Relaxed structures: CO2

In CO2, every O atom was replaced by S, Se or Te. Each began in the structure of CO2, and the atoms and the lattice relaxed within its symmetry.

CO2 (Pa-3), relaxed in vdW-DF2 (VASP):
{"group": "Pa-3", "cell": {"a": 5.573}, "sites": [["C", "4a", 0, 0, 0], ["O", "8c", 0.1218, 0.1218, 0.1218]]}

CO2 (Pa-3), relaxed in rev-vdW-DF2 (CP2K):
{"group": "Pa-3", "cell": {"a": 5.526}, "sites": [["C", "4a", 0, 0, 0], ["O", "8c", 0.1227, 0.1227, 0.1227]]}

CS2 (Pa-3), relaxed in r2SCAN+D3(BJ) (our DFT code):
{"group": "Pa-3", "cell": {"a": 6.823}, "sites": [["C", "4a", 0, 0, 0], ["S", "8c", 0.1313, 0.1313, 0.1313]]}

CS2 (Pa-3), relaxed in vdW-DF2 (VASP):
{"group": "Pa-3", "cell": {"a": 6.971}, "sites": [["C", "4a", 0, 0, 0], ["S", "8c", 0.1294, 0.1294, 0.1294]]}

CS2 (Pa-3), relaxed in rev-vdW-DF2 (CP2K):
{"group": "Pa-3", "cell": {"a": 6.803}, "sites": [["C", "4a", 0, 0, 0], ["S", "8c", 0.1326, 0.1326, 0.1326]]}

CSe2 (Pa-3), relaxed in rev-vdW-DF2 (CP2K):
{"group": "Pa-3", "cell": {"a": 7.11}, "sites": [["C", "4a", 0, 0, 0], ["Se", "8c", 0.1391, 0.1391, 0.1391]]}

CTe2 (Pa-3), relaxed in HSE06+D3 (VASP):
{"group": "Pa-3", "cell": {"a": 7.81}, "sites": [["C", "4a", 0, 0, 0], ["Te", "8c", 0.1402, 0.1402, 0.1402]]}

CTe2 (Pa-3), relaxed in vdW-DF2 (VASP):
{"group": "Pa-3", "cell": {"a": 7.916}, "sites": [["C", "4a", 0, 0, 0], ["Te", "8c", 0.1416, 0.1416, 0.1416]]}

CTe2 (Pa-3), relaxed in rev-vdW-DF2 (CP2K):
{"group": "Pa-3", "cell": {"a": 7.541}, "sites": [["C", "4a", 0, 0, 0], ["Te", "8c", 0.1481, 0.1481, 0.1481]]}
